Cubic Ni2AuBi from first principles

Ni2AuBi was derived from Ni2CuSn (F-43m; itself made from Ni3Sn by substitution) by replacing Cu by Au, then replacing Sn by Bi.

Structure relaxed by r2SCAN in the program VASP. Relaxed separately: PBEsol (Quantum ESPRESSO), the machine-learned potential MACE-MPA-0 and LDA (VASP).

Computing times, on virtual CPUs of a shared Intel Xeon server
Method | k-points | One run
r2SCAN (VASP) | 11×11×11 | not given
r2SCAN (GPAW) | 11×11×11 | 2.4 min on 4 CPUs
PBEsol (Quantum ESPRESSO) | 11×11×11 | not given
LDA (VASP) | 11×11×11 | not given
MS2 (VASP) | 11×11×11 | not given
MACE-MPA-0 | n/a | under 1 s on 1 CPU
One run is the wall time to compute the 4-atom cell from scratch, at fixed geometry with those k-points, plus any analysis of its bands, orbitals and charges, which differs between methods.

A machine-learned potential finds that this structure, once disturbed, distorts and gains at least 184 meV per atom. The properties listed below are for a state with no moment on Ni. The Fermi velocity is from interpolated bands, which at times puts it 10 to 20% too low. The density of states is a broadened average over interpolated bands, and can be 20% or more from the value at the Fermi level itself.

The crystal is cubic (F-43m). Its primitive cell in POSCAR format:
Ni2AuBi
1.0
0 3.2068 3.2068
3.2068 0 3.2068
3.2068 3.2068 0
Ni Au Bi
2 1 1
Direct
0.5 0.5 0.5
0.75 0.75 0.75
0.25 0.25 0.25
0 0 0

At 0 K, MACE-MPA-0 finds it unstable against strain. In r2SCAN it is unstable against its elements.

Property | r2SCAN | PBEsol | MACE-MPA-0 | LDA
Formation energy (eV/atom) | 0.399 | 0.323 | 0.306 | 0.327
Volume per atom (Å³) | 16.49 | 16.19 | 17.17 | 15.71
Density of states at E_F (states/eV per atom) | 0.81 | 0.83 | n/a | 0.76
Mean Fermi velocity (10⁵ m/s) | 3.8 | 3.6 | n/a | 3.9

It has no band gap in r2SCAN, and the states at the Fermi level are mainly Ni d.